Relaxed structures: Co3Si

Biaxial strain was applied to Co3Si in the (10-10) plane. Positive strain is tensile. The atoms and the rest of the lattice relaxed, so that the only stress is the imposed one.

Co3Si (P63/mmc), relaxed in LDA (VASP):
{"group": "P6_3/mmc", "cell": {"a": 4.851, "c": 3.872}, "sites": [["Co", "6h", 0.1661, 0.3323, 0.75], ["Si", "2c", "1/3", "2/3", 0.25]]}

Co3Si (P63/mmc), relaxed in TM (VASP):
{"group": "P6_3/mmc", "cell": {"a": 4.89, "c": 3.913}, "sites": [["Co", "6h", 0.1664, 0.3327, 0.75], ["Si", "2c", "1/3", "2/3", 0.25]]}

Co3Si (P63/mmc), +1% biaxial strain in the (10-10) plane, relaxed in r2SCAN (our DFT code):
{"group": "Cmcm", "cell": {"a": 4.941, "b": 8.416, "c": 3.948}, "sites": [["Co", "4c", 0, 0.1655, 0.25], ["Co", "8g", 0.2498, 0.0838, 0.75], ["Si", "4c", 0, 0.3336, 0.75]]}

Co3Si (P63/mmc), +1% biaxial strain in the (10-10) plane, relaxed in PBEsol (our DFT code):
{"group": "Cmcm", "cell": {"a": 4.938, "b": 8.409, "c": 3.943}, "sites": [["Co", "4c", 0, 0.1655, 0.25], ["Co", "8g", 0.2498, 0.0838, 0.75], ["Si", "4c", 0, 0.3335, 0.75]]}

Co3Si (P63/mmc), +1% biaxial strain in the (10-10) plane, relaxed in LDA (VASP):
{"group": "Cmcm", "cell": {"a": 4.899, "b": 8.342, "c": 3.911}, "sites": [["Co", "4c", 0, 0.1652, 0.25], ["Co", "8g", 0.2494, 0.0837, 0.75], ["Si", "4c", 0, 0.3335, 0.75]]}

Co3Si (P63/mmc), +1% biaxial strain in the (10-10) plane, relaxed in TM (VASP):
{"group": "Cmcm", "cell": {"a": 4.939, "b": 8.412, "c": 3.952}, "sites": [["Co", "4c", 0, 0.1653, 0.25], ["Co", "8g", 0.2497, 0.0838, 0.75], ["Si", "4c", 0, 0.3336, 0.75]]}

Co3Si (P63/mmc), +1% biaxial strain in the (10-10) plane, relaxed in HISS (our DFT code):
{"group": "Cmcm", "cell": {"a": 4.877, "b": 8.307, "c": 3.911}, "sites": [["Co", "4c", 0, 0.1656, 0.25], ["Co", "8g", 0.2499, 0.4158, 0.25], ["Si", "4c", 0, 0.3341, 0.75]]}

Co3Si (P63/mmc), +2% biaxial strain in the (10-10) plane, relaxed in r2SCAN (our DFT code):
{"group": "Cmcm", "cell": {"a": 4.99, "b": 8.36, "c": 3.987}, "sites": [["Co", "4c", 0, 0.1647, 0.25], ["Co", "8g", 0.2499, 0.0843, 0.75], ["Si", "4c", 0, 0.3338, 0.75]]}

Co3Si (P63/mmc), +2% biaxial strain in the (10-10) plane, relaxed in PBEsol (our DFT code):
{"group": "Cmcm", "cell": {"a": 4.987, "b": 8.352, "c": 3.982}, "sites": [["Co", "4c", 0, 0.1647, 0.25], ["Co", "8g", 0.25, 0.0843, 0.75], ["Si", "4c", 0, 0.3338, 0.75]]}

Co3Si (P63/mmc), +2% biaxial strain in the (10-10) plane, relaxed in LDA (VASP):
{"group": "Cmcm", "cell": {"a": 4.947, "b": 8.284, "c": 3.95}, "sites": [["Co", "4c", 0, 0.1643, 0.25], ["Co", "8g", 0.2496, 0.0842, 0.75], ["Si", "4c", 0, 0.3337, 0.75]]}

Co3Si (P63/mmc), +2% biaxial strain in the (10-10) plane, relaxed in TM (VASP):
{"group": "Cmcm", "cell": {"a": 4.988, "b": 8.356, "c": 3.991}, "sites": [["Co", "4c", 0, 0.1644, 0.25], ["Co", "8g", 0.2499, 0.0845, 0.75], ["Si", "4c", 0, 0.334, 0.75]]}

Co3Si (P63/mmc), +2% biaxial strain in the (10-10) plane, relaxed in HISS (our DFT code):
{"group": "Cmcm", "cell": {"a": 4.925, "b": 8.253, "c": 3.95}, "sites": [["Co", "4c", 0, 0.1643, 0.25], ["Co", "8g", 0.2499, 0.4148, 0.25], ["Si", "4c", 0, 0.335, 0.75]]}

Co3Si (P63/mmc), +3% biaxial strain in the (10-10) plane, relaxed in r2SCAN (our DFT code):
{"group": "Cmcm", "cell": {"a": 5.039, "b": 8.306, "c": 4.026}, "sites": [["Co", "4c", 0, 0.164, 0.25], ["Co", "8g", 0.25, 0.4152, 0.25], ["Si", "4c", 0, 0.3341, 0.75]]}

Co3Si (P63/mmc), +3% biaxial strain in the (10-10) plane, relaxed in PBEsol (our DFT code):
{"group": "Cmcm", "cell": {"a": 5.036, "b": 8.296, "c": 4.021}, "sites": [["Co", "4c", 0, 0.1638, 0.25], ["Co", "8g", 0.2498, 0.4152, 0.25], ["Si", "4c", 0, 0.3339, 0.75]]}

Co3Si (P63/mmc), +3% biaxial strain in the (10-10) plane, relaxed in LDA (VASP):
{"group": "Cmcm", "cell": {"a": 4.996, "b": 8.228, "c": 3.989}, "sites": [["Co", "4c", 0, 0.1635, 0.25], ["Co", "8g", 0.2499, 0.0847, 0.75], ["Si", "4c", 0, 0.3338, 0.75]]}

Co3Si (P63/mmc), +3% biaxial strain in the (10-10) plane, relaxed in TM (VASP):
{"group": "Cmcm", "cell": {"a": 5.037, "b": 8.302, "c": 4.03}, "sites": [["Co", "4c", 0, 0.1636, 0.25], ["Co", "8g", 0.25, 0.415, 0.25], ["Si", "4c", 0, 0.3343, 0.75]]}

Co3Si (P63/mmc), +3% biaxial strain in the (10-10) plane, relaxed in HSE06 (our DFT code):
{"group": "Cmcm", "cell": {"a": 5.01, "b": 8.264, "c": 4.013}, "sites": [["Co", "4c", 0, 0.1643, 0.25], ["Co", "8g", 0.2497, 0.085, 0.75], ["Si", "4c", 0, 0.3351, 0.75]]}

Co3Si (P63/mmc), +3% biaxial strain in the (10-10) plane, relaxed in HISS (our DFT code):
{"group": "Cmcm", "cell": {"a": 4.974, "b": 8.199, "c": 3.989}, "sites": [["Co", "4c", 0, 0.1627, 0.25], ["Co", "8g", 0.2498, 0.4136, 0.25], ["Si", "4c", 0, 0.3361, 0.75]]}

Co3Si (P63/mmc), +3% biaxial strain in the (10-10) plane, other dimensions held, relaxed in r2SCAN (our DFT code):
{"group": "Cmcm", "cell": {"a": 5.039, "b": 8.473, "c": 4.026}, "sites": [["Co", "4c", 0, 0.1649, 0.25], ["Co", "8g", 0.2499, 0.084, 0.75], ["Si", "4c", 0, 0.3335, 0.75]]}

Co3Si (P63/mmc), +3% biaxial strain in the (10-10) plane, other dimensions held, relaxed in PBEsol (our DFT code):
{"group": "Cmcm", "cell": {"a": 5.036, "b": 8.468, "c": 4.021}, "sites": [["Co", "4c", 0, 0.1647, 0.25], ["Co", "8g", 0.2498, 0.0842, 0.75], ["Si", "4c", 0, 0.3336, 0.75]]}

Co3Si (P63/mmc), +3% biaxial strain in the (10-10) plane, other dimensions held, relaxed in LDA (VASP):
{"group": "Cmcm", "cell": {"a": 4.996, "b": 8.401, "c": 3.989}, "sites": [["Co", "4c", 0, 0.1646, 0.25], ["Co", "8g", 0.2495, 0.0839, 0.75], ["Si", "4c", 0, 0.3334, 0.75]]}

Co3Si (P63/mmc), +3% biaxial strain in the (10-10) plane, other dimensions held, relaxed in TM (VASP):
{"group": "Cmcm", "cell": {"a": 5.037, "b": 8.471, "c": 4.03}, "sites": [["Co", "4c", 0, 0.1647, 0.25], ["Co", "8g", 0.2497, 0.0842, 0.75], ["Si", "4c", 0, 0.3338, 0.75]]}

Co3Si (P63/mmc), +3% biaxial strain in the (10-10) plane, other dimensions held, relaxed in HISS (our DFT code):
{"group": "Cmcm", "cell": {"a": 4.974, "b": 8.364, "c": 3.989}, "sites": [["Co", "4c", 0, 0.1645, 0.25], ["Co", "8g", 0.2498, 0.4149, 0.25], ["Si", "4c", 0, 0.3348, 0.75]]}
